Relaxed structures: Ni2In

In Ni2In at 6 GPa, every In atom was replaced by Si or Ge. Each began in the structure of Ni2In, and the atoms and the lattice relaxed at 6 GPa within its symmetry.

Ni2Si (P63/mmc), at 6 GPa, relaxed in r2SCAN (VASP):
{"group": "P6_3/mmc", "cell": {"a": 3.844, "c": 4.873}, "sites": [["Ni", "2a", 0, 0, 0], ["Ni", "2c", "1/3", "2/3", 0.25], ["Si", "2d", "1/3", "2/3", 0.75]]}

Ni2Si (P63/mmc), at 6 GPa, relaxed in PBEsol (VASP):
{"group": "P6_3/mmc", "cell": {"a": 3.843, "c": 4.862}, "sites": [["Ni", "2a", 0, 0, 0], ["Ni", "2c", "1/3", "2/3", 0.25], ["Si", "2d", "1/3", "2/3", 0.75]]}

Ni2Ge (P63/mmc), at 6 GPa, relaxed in r2SCAN (VASP):
{"group": "P6_3/mmc", "cell": {"a": 3.948, "c": 4.972}, "sites": [["Ge", "2d", "1/3", "2/3", 0.75], ["Ni", "2a", 0, 0, 0], ["Ni", "2c", "1/3", "2/3", 0.25]]}
